Ti3Cu (Pm-3n)

This crystal was built from Ti3Au (Pm-3n) by replacing Au by Cu.

We optimised the atoms and lattice with plane-wave r2SCAN in VASP, keeping the symmetry. For comparison we relaxed it with PBEsol (GPAW), the machine-learned potential PET-OMat-S and LAK (VASP).

Computing times, on virtual CPUs of a shared AMD EPYC server
Method | k-points | One run
r2SCAN (VASP) | 7×7×7 | not given
r2SCAN (GPAW) | 7×7×7 | 2.6 min on 4 CPUs
PBEsol (GPAW) | 7×7×7 | 2.5 min on 2 CPUs
LAK (VASP) | 7×7×7 | not given
PET-OMat-S | n/a | under 1 s on 1 CPU
One run is the wall time to compute the 8-atom cell from scratch, at fixed geometry with those k-points, plus any analysis of its bands, orbitals and charges, which differs between methods.

The density of states is a broadened average over interpolated bands, and can be 20% or more from the value at the Fermi level itself. A review of the runs doubts the density of states, as the average over energy may be far from the value at the Fermi level itself, and can even change the other way.

data_Ti3Cu
_symmetry_space_group_name_H-M 'Pm-3n'
_symmetry_Int_Tables_number 223
_cell_length_a 4.979
_cell_length_b 4.979
_cell_length_c 4.979
_cell_angle_alpha 90
_cell_angle_beta 90
_cell_angle_gamma 90
loop_
_atom_site_label
_atom_site_fract_x
_atom_site_fract_y
_atom_site_fract_z
Ti1 0 0.5 0.25
Cu1 0 0 0

Formation energy (eV/atom): r2SCAN gives −0.048, PBEsol gives −0.076, PET-OMat-S gives −0.053, LAK gives 0.009
Volume per atom (Å³): r2SCAN gives 15.43, PBEsol gives 14.97, PET-OMat-S gives 15.55, LAK gives 16.06
Bulk modulus (GPa): PBEsol gives 134, PET-OMat-S gives 115
Density of states at E_F (states/eV per atom): r2SCAN gives 1.15, PBEsol gives 1.27, LAK gives 1.17
Shear modulus (GPa): PBEsol gives 59, PET-OMat-S gives 61
Debye temperature from elasticity (K): PBEsol gives 433, PET-OMat-S gives 443
Highest phonon at Γ (cm⁻¹): PBEsol gives 305, PET-OMat-S gives 293

It has no band gap in r2SCAN, and the states at the Fermi level are mainly Ti d. The force field EAM disagrees on the shear modulus, giving 26 GPa.

At 0 K, PBEsol finds no imaginary vibration at the zone centre.